Trigonal WGe4C5 from first principles

WGe4C5 was modelled from MoSi4C5 (R3m; itself made from SiC by substitution) by replacing Mo by W, then replacing Si by Ge.

We optimised the atoms and lattice with plane-wave r2SCAN in VASP, keeping the symmetry. For comparison we relaxed it with PBEsol (VASP) and the machine-learned potential PET-OMAD-S.

Computing times, on virtual CPUs of a shared Intel Xeon server
Method | k-points | One run
r2SCAN (VASP) | 12×12×12 | 3.6 min on 12 CPUs
PBEsol (VASP) | 12×12×12 | 3 min on 6 CPUs
PET-OMAD-S | n/a | under 1 s on 1 CPU
One run is the wall time to compute the 10-atom cell from scratch, at fixed geometry with those k-points, plus any analysis of its bands, orbitals and charges, which differs between methods.

The formation energy's elemental references include diamond-cubic C. The density of states is a broadened average over interpolated bands, and can be 20% or more from the value at the Fermi level itself.

The crystal is trigonal, R3m (No. 160, hexagonal axes), with a = 3.212 Å, c = 40.846 Å. Its sites are C 3a (0, 0, 0.1351), 3a (0, 0, 0.4022), 3a (0, 0, 0.5981), 3a (0, 0, 0.8664), 3a (0, 0, 0.9966); Ge 3a (0, 0, 0.0860), 3a (0, 0, 0.5492), 3a (0, 0, 0.8177), 3a (0, 0, 0.9475); W 3a (0, 0, 0.3511).

Property | r2SCAN | PBEsol | PET-OMAD-S
Formation energy (eV/atom) | 0.424 | 0.471 | 0.480
Volume per atom (Å³) | 12.16 | 12.07 | 12.08
Bulk modulus (GPa) | n/a | n/a | 189
Density of states at E_F (states/eV per atom) | 0.14 | 0.14 | n/a

It has no band gap in r2SCAN.

At 0 K, PET-OMAD-S finds no imaginary vibration in a supercell of 40 atoms. In r2SCAN it is unstable against its elements.